Computed properties of Cu2B2SSe3 (C2)

The starting structure is a calculated one from the Open Quantum Materials Database.

How was it computed?
Our DFT code relaxed the cell in r2SCAN, with our DFT code's soft PAW datasets, plane waves to 500 eV, Gaussian smearing of 0.02 eV. That geometry also served for the hybrid HSE06 (VASP). A copy was also relaxed with PBEsol (our DFT code).

Computing times, on virtual CPUs of a shared AMD EPYC server
Method | k-points | One run
r2SCAN (our DFT code) | 5×5×5 | 54 s on 1 CPU
PBEsol (our DFT code) | 5×5×5 | 32 s on 1 CPU
r2SCAN+D3(BJ) (our DFT code) | 5×5×5 | 85 s on 1 CPU
HSE06 (VASP) | 3×3×3 | not given
Hartree-Fock (VASP) | 3×3×3 | not given
One run is the wall time to compute the 8-atom cell from scratch, at fixed geometry with those k-points, plus any analysis of its bands, orbitals and charges, which differs between methods.

The formation energy's elemental references include the S8 molecule.

What does the calculation predict?
Method | Band gap (eV) | Formation energy (eV/atom) | Volume per atom (Å³) | Mean static permittivity
r2SCAN | 1.66 | −0.250 | 16.14 | 9.8
HSE06 | 2.39 | n/a | n/a | n/a
PBEsol | 1.30 | −0.201 | 15.79 | n/a

In r2SCAN the gap is direct; the valence edge is mainly Se p and Cu d. Hartree-Fock typically makes a semiconductor's gap 5.9 eV too wide. Hartree-Fock in the program VASP disagrees on the band gap, giving 8.63 eV.

What is known of its stability?
At 0 K, r2SCAN finds no imaginary vibration at the zone centre.

Where are the atoms?
The crystal is monoclinic (C2). Its primitive cell in JSON:
{"lattice_angstrom": [[5.3701, -2.6308, 0.0065], [5.3701, 2.6308, 0.0065], [-2.4148, 0.0, 4.5658]], "species": ["B", "B", "S", "Cu", "Cu", "Se", "Se", "Se"], "fractional": [[0.6443, 0.5985, 0.3818], [0.4015, 0.3557, 0.6182], [0.7108, 0.2892, 0.5], [0.1176, 0.1156, 0.8528], [0.8844, 0.8824, 0.1472], [0.316, 0.684, 0.0], [0.0174, 0.4813, 0.2927], [0.5187, 0.9826, 0.7073]]}